Relaxed structures: GeSiO4

In GeSiO4, every Ge atom was replaced by Ti or Sn. Each began in the structure of GeSiO4, and the atoms and the lattice relaxed within its symmetry.

GeSiO4 (Cc), relaxed in PBE+U (SIESTA):
{"group": "Cc", "cell": {"a": 9.575, "b": 10.658, "c": 9.551, "beta": 116.91}, "sites": [["Ge", "4a", 0.1783, 0.4086, 0.8271], ["Ge", "4a", 0.3183, 0.3773, 0.1902], ["O", "4a", 0.1576, 0.4163, 0.0049], ["O", "4a", 0.1867, 0.0831, 0.9784], ["O", "4a", 0.2536, 0.2595, 0.8098], ["O", "4a", 0.2893, 0.0246, 0.7642], ["O", "4a", 0.3075, 0.2202, 0.2495], ["O", "4a", 0.3164, 0.4741, 0.341], ["O", "4a", 0.4903, 0.0668, 0.1661], ["O", "4a", 0.4954, 0.3954, 0.1723], ["Si", "4a", 0.1795, 0.1184, 0.807], ["Si", "4a", 0.318, 0.0877, 0.1643]]}

TiSiO4 (Cc), relaxed in PBE+U (SIESTA):
{"group": "Cc", "cell": {"a": 10.545, "b": 10.155, "c": 9.923, "beta": 117.87}, "sites": [["O", "4a", 0.0073, 0.1088, 0.7319], ["O", "4a", 0.1896, 0.44, 0.0483], ["O", "4a", 0.2174, 0.0767, 0.6547], ["O", "4a", 0.2179, 0.2876, 0.8154], ["O", "4a", 0.2729, 0.0439, 0.9468], ["O", "4a", 0.2952, 0.1773, 0.1954], ["O", "4a", 0.3053, 0.4248, 0.3714], ["O", "4a", 0.4878, 0.0082, 0.7215], ["Si", "4a", 0.1797, 0.1291, 0.789], ["Si", "4a", 0.3178, 0.0351, 0.1298], ["Ti", "4a", 0.17, 0.4529, 0.8552], ["Ti", "4a", 0.33, 0.3552, 0.2153]]}

SnSiO4 (Cc), relaxed in PBE (VASP) (doubtful):
{"group": "Cc", "cell": {"a": 11.145, "b": 9.99, "c": 9.766, "beta": 117.79}, "sites": [["O", "4a", 0.0275, 0.0375, 0.2987], ["O", "4a", 0.116, 0.1844, 0.7427], ["O", "4a", 0.1915, 0.4554, 0.6186], ["O", "4a", 0.2311, 0.0918, 0.0351], ["O", "4a", 0.2791, 0.0318, 0.3244], ["O", "4a", 0.327, 0.4092, 0.9586], ["O", "4a", 0.3439, 0.27, 0.2668], ["O", "4a", 0.4823, 0.0474, 0.2593], ["Si", "4a", 0.1677, 0.0502, 0.8535], ["Si", "4a", 0.3345, 0.1118, 0.2197], ["Sn", "4a", 0.1508, 0.3782, 0.776], ["Sn", "4a", 0.3578, 0.4399, 0.1721]]}

TiSiO4 (Cc), held on the lattice of GeSiO4, relaxed in PBE (VASP):
{"group": "Cc", "cell": {"a": 9.933, "b": 10.473, "c": 9.858, "beta": 117.42}, "sites": [["O", "4a", 0.0031, 0.1419, 0.7244], ["O", "4a", 0.1857, 0.4304, 0.0436], ["O", "4a", 0.2274, 0.0778, 0.6626], ["O", "4a", 0.2489, 0.2866, 0.8268], ["O", "4a", 0.2598, 0.0523, 0.9465], ["O", "4a", 0.2653, 0.1747, 0.1893], ["O", "4a", 0.3084, 0.4245, 0.3706], ["O", "4a", 0.4934, 0.0225, 0.2186], ["Si", "4a", 0.1873, 0.1391, 0.7914], ["Si", "4a", 0.3099, 0.0435, 0.1287], ["Ti", "4a", 0.1849, 0.4427, 0.8598], ["Ti", "4a", 0.317, 0.3436, 0.2122]]}

TiSiO4 (Cc), held on the lattice of GeSiO4, relaxed in PBE+U (SIESTA):
{"group": "Cc", "cell": {"a": 9.583, "b": 10.654, "c": 9.554, "beta": 116.92}, "sites": [["O", "4a", 0.0025, 0.1694, 0.7241], ["O", "4a", 0.1819, 0.4192, 0.0511], ["O", "4a", 0.2185, 0.0899, 0.6411], ["O", "4a", 0.2467, 0.1606, 0.1909], ["O", "4a", 0.2623, 0.0562, 0.9365], ["O", "4a", 0.2702, 0.2938, 0.8277], ["O", "4a", 0.3136, 0.4157, 0.3877], ["O", "4a", 0.4945, 0.0204, 0.2194], ["Si", "4a", 0.1919, 0.1522, 0.7849], ["Si", "4a", 0.304, 0.0391, 0.1229], ["Ti", "4a", 0.1928, 0.4437, 0.8661], ["Ti", "4a", 0.3119, 0.3266, 0.2222]]}
